Hexagonal InAg6Al from first principles

This crystal was built from MgAg6Al (P-6m2) by replacing Mg by In.

We optimised the atoms and lattice with plane-wave r2SCAN in our DFT code, keeping the symmetry. For comparison we relaxed it with PBEsol (our DFT code) and the machine-learned potential MACE-MPA-0.

Computing times, on virtual CPUs of a shared AMD EPYC server
Method | k-points | One run
r2SCAN (our DFT code) | 8×8×9 | 92 s on 1 CPU
PBEsol (our DFT code) | 8×8×9 | 44 s on 1 CPU
MS0 (VASP) | 8×8×9 | not given
r2SCAN+D3(BJ) (VASP) | 8×8×9 | not given
HSE06 (our DFT code) | 7×7×7 | 59 s on 8 CPUs
HISS (our DFT code) | 7×7×7 | 70 s on 8 CPUs
MACE-MPA-0 | n/a | under 1 s on 1 CPU
One run is the wall time to compute the 8-atom cell from scratch, at fixed geometry with those k-points, plus any analysis of its bands, orbitals and charges, which differs between methods.

The resistivity is only the part that phonons cause in a perfect, ordered crystal, by the Boltzmann equation with harmonic phonons and no thermal expansion. In tests, half of 74 compounds measured 1.1 to 2 times r2SCAN's value, or 1.2 to 2.1 times PBEsol's, in part from their defects. A quarter measured more, carbides often several times as much, and a few about a third less than was computed. The mean over directions is the inverse of the mean conductivity, and is near a polycrystal's value. The density of states is a broadened average over interpolated bands, and can be 20% or more from the value at the Fermi level itself.

The crystal is hexagonal (P-6m2). Its primitive cell in fractional coordinates:
a, b, c = 5.85, 5.85, 4.728 Å; α, β, γ = 90°, 90°, 120°
In 0 0 0
Al 0.3333 0.6667 0.5
Ag 0.4972 0.5028 0
Ag 0.0056 0.5028 0
Ag 0.4972 0.9944 0
Ag 0.8313 0.1687 0.5
Ag 0.3374 0.1687 0.5
Ag 0.8313 0.6626 0.5

At 0 K, r2SCAN finds no imaginary vibration in a supercell of 96 atoms.

Formation energy (eV/atom): r2SCAN gives −0.033, PBEsol gives −0.074, MACE-MPA-0 gives −0.048
Volume per atom (Å³): r2SCAN gives 17.52, PBEsol gives 16.99, MACE-MPA-0 gives 18.08
Resistivity from phonons at 300 K (mean over directions), in μΩ cm: r2SCAN gives 6.89, PBEsol gives 6.30
Bulk modulus (GPa): PBEsol gives 112, MACE-MPA-0 gives 79
Density of states at E_F (states/eV per atom): r2SCAN gives 0.29, PBEsol gives 0.30

It has no band gap in r2SCAN. It has none in HSE06 or HISS either.